Relaxed structures: Cu2InGaSe4

In Cu2InGaSe4, one Ga atom in 4 was replaced by Cd or Hg. All runs used one cell of 32 atoms, in which the atoms and the lattice relaxed.

Cu2InGaSe4 (I-4), relaxed in PBEsol (Quantum ESPRESSO):
{"group": "I-4", "cell": {"a": 5.662, "c": 11.327}, "sites": [["Cu", "2a", 0, 0, 0], ["Cu", "2d", 0, 0.5, 0.75], ["Ga", "2c", 0, 0.5, 0.25], ["In", "2b", 0, 0, 0.5], ["Se", "8g", 0.2293, 0.2362, 0.8692]]}

Cd substituting for Ga in Cu2InGaSe4 (I-4), 1 in 4, relaxed in PBEsol (Quantum ESPRESSO):
{"group": "I-4", "cell": {"a": 8.005, "c": 22.919}, "sites": [["Cd", "2d", 0, 0.5, 0.75], ["Cu", "4e", 0, 0, 0.2505], ["Cu", "4f", 0, 0.5, 0.5047], ["Cu", "8g", 0.2433, 0.2552, 0.3769], ["Ga", "2a", 0, 0, 0], ["Ga", "2b", 0, 0, 0.5], ["Ga", "2c", 0, 0.5, 0.25], ["In", "8g", 0.2449, 0.7517, 0.375], ["Se", "8g", 0.0157, 0.2593, 0.4435], ["Se", "8g", 0.0166, 0.7538, 0.1904], ["Se", "8g", 0.0169, 0.2499, 0.9386], ["Se", "8g", 0.021, 0.7673, 0.6858]]}

Hg substituting for Ga in Cu2InGaSe4 (I-4), 1 in 4, relaxed in PBEsol (Quantum ESPRESSO):
{"group": "I-4", "cell": {"a": 8.005, "c": 22.944}, "sites": [["Cu", "4e", 0, 0, 0.2507], ["Cu", "4f", 0, 0.5, 0.5051], ["Cu", "8g", 0.2425, 0.256, 0.3772], ["Ga", "2a", 0, 0, 0], ["Ga", "2b", 0, 0, 0.5], ["Ga", "2c", 0, 0.5, 0.25], ["Hg", "2d", 0, 0.5, 0.75], ["In", "8g", 0.2448, 0.7515, 0.3751], ["Se", "8g", 0.0153, 0.2597, 0.4438], ["Se", "8g", 0.0165, 0.7539, 0.1905], ["Se", "8g", 0.017, 0.2498, 0.9385], ["Se", "8g", 0.0221, 0.7694, 0.6853]]}
